Relaxed structures: TiFeB2

Films of TiFeB2 with (100) faces were cut to different thicknesses. Each has the bulk's composition, and bare surfaces. Indices refer to the conventional cell of the ordered crystal (Pmn21). The in-plane lattice was held at the bulk's, and all atoms relaxed.

The (100) surface of TiFeB2 (Pmn21), 4.5 Å film, spin-polarized, not the ground state, relaxed in PBE:
12
Lattice="5.5831 0 0 0 4.3841 0 0 0 16.0171" pbc="T T F"
Ti 3.228 0.492 6.416
B 4.21 2.616 6.608
B 1.017 4.028 6.562
Fe 0.436 1.661 6.701
B 1.542 0.499 8.009
B 4.441 1.604 8.009
Ti 2.353 2.721 8.009
Fe 5.126 3.887 8.009
Fe 0.436 1.661 9.316
B 4.21 2.616 9.409
B 1.017 4.028 9.455
Ti 3.228 0.492 9.601

The (100) surface of TiFeB2 (Pmn21), 6.0 Å film, spin-polarized, not the ground state, relaxed in PBE:
16
Lattice="5.5831 0 0 0 4.3841 0 0 0 17.5256" pbc="T T F"
Ti 3.248 0.518 6.45
B 0.955 4.042 6.539
B 4.231 2.636 6.601
Fe 0.429 1.647 6.741
Ti 2.337 2.707 7.916
B 1.506 0.456 8.01
B 4.457 1.686 8.036
Fe 5.129 3.845 8.048
Fe 0.454 1.653 9.478
B 4.077 2.648 9.516
B 1.126 3.878 9.489
Ti 3.246 0.515 9.609
Fe 5.154 3.839 10.784
B 1.352 0.444 10.924
B 4.628 1.849 10.986
Ti 2.335 2.71 11.076

The (100) surface of TiFeB2 (Pmn21), 7.5 Å film, spin-polarized, not the ground state, relaxed in PBE:
20
Lattice="5.5831 0 0 0 4.3841 0 0 0 19.0341" pbc="T T F"
Ti 3.469 0.556 6.443
B 0.373 3.775 6.396
B 4.415 2.82 6.56
Fe 0.417 1.537 6.73
Ti 2.373 2.719 7.898
B 1.526 0.448 7.959
B 4.515 1.793 8.032
Fe 5.173 3.879 8.221
Ti 3.275 0.548 9.517
Fe 0.483 1.642 9.517
B 4.102 2.66 9.517
B 1.192 3.938 9.517
Fe 5.173 3.879 10.813
B 4.515 1.793 11.002
B 1.526 0.448 11.076
Ti 2.373 2.719 11.136
Fe 0.417 1.537 12.305
B 4.415 2.82 12.474
Ti 3.469 0.556 12.592
B 0.373 3.775 12.638

The (100) surface of TiFeB2 (Pmn21), 9.1 Å film, spin-polarized, not the ground state, relaxed in PBE:
24
Lattice="5.5831 0 0 0 4.3841 0 0 0 20.5427" pbc="T T F"
B 0.355 3.81 6.45
Ti 3.448 0.567 6.453
B 4.384 2.841 6.591
Fe 0.374 1.559 6.761
B 1.484 0.418 7.916
Ti 2.343 2.7 7.909
B 4.481 1.805 8.06
Fe 5.13 3.865 8.27
Ti 3.251 0.533 9.508
Fe 0.437 1.627 9.539
B 1.142 3.936 9.487
B 4.096 2.644 9.568
B 1.487 0.452 10.974
Ti 2.332 2.725 11.034
Fe 5.147 3.819 11.004
B 4.441 1.744 11.056
Fe 0.453 1.672 12.273
B 1.102 3.997 12.482
Ti 3.24 0.508 12.633
B 4.099 2.611 12.627
Fe 5.209 3.752 13.782
B 1.199 0.648 13.951
B 5.228 1.618 14.093
Ti 2.135 2.759 14.089
